Sb4Sn3Ge5 (P2)

Sb4Sn3Ge5 was derived from PbSn2 (P2; itself made from Sn by substitution) by replacing Pb by Sb, then replacing 62.5% of the Sn by Ge in an ordered pattern.

We optimised the atoms and lattice with plane-wave PBEsol in our DFT code, keeping the symmetry. We then ran r2SCAN (VASP) on the result. For comparison we relaxed it with the machine-learned potential PET-OMAD-S and PBE (VASP).

Computing times, on virtual CPUs of a shared Intel Xeon (Granite Rapids) server
Method | k-points | One run
PBEsol (our DFT code) | 11×1×8 | 3.7 min on 2 CPUs
PBE (VASP) | 11×1×8 | not given
r2SCAN (VASP) | 11×1×8 | not given
PET-OMAD-S | n/a | under 1 s on 1 CPU
One run is the wall time to compute the 12-atom cell from scratch, at fixed geometry with those k-points, plus any analysis of its bands, orbitals and charges, which differs between methods.

A machine-learned potential finds that this structure, once disturbed, distorts and gains at least 22 meV per atom. The density of states is a broadened average over interpolated bands, and can be 20% or more from the value at the Fermi level itself.

The crystal is monoclinic (P2). Its primitive cell in extended XYZ format, in Å:
12
Lattice="3.0637 0 0.0068 0 23.8239 0 -1.5241 0 3.9056" pbc="T T T"
Sn -0.762 22.031 1.953
Sn -0.762 5.854 1.953
Sn 0.77 2.037 1.956
Ge 0 0.109 0
Ge 1.532 20.085 0.003
Ge 1.532 11.714 0.003
Ge 0 7.802 0
Ge 1.532 3.96 0.003
Sb 0.77 18.173 1.956
Sb -0.762 13.642 1.953
Sb 0 15.896 0
Sb 0.77 9.73 1.956

Formation energy (eV/atom): PBEsol gives 0.127, PET-OMAD-S gives 0.132, PBE gives 0.166
Volume per atom (Å³): PBEsol gives 23.78, PET-OMAD-S gives 23.73, PBE gives 25.05
Density of states within 0.4 eV of E_F (states/eV per atom): PBEsol gives 0.46, r2SCAN gives 0.42, PBE gives 0.48

It has no band gap in PBEsol.

At 0 K, PET-OMAD-S finds it unstable, with imaginary vibration in a supercell of 48 atoms (down to 70i cm⁻¹). In PBEsol it is unstable against its elements.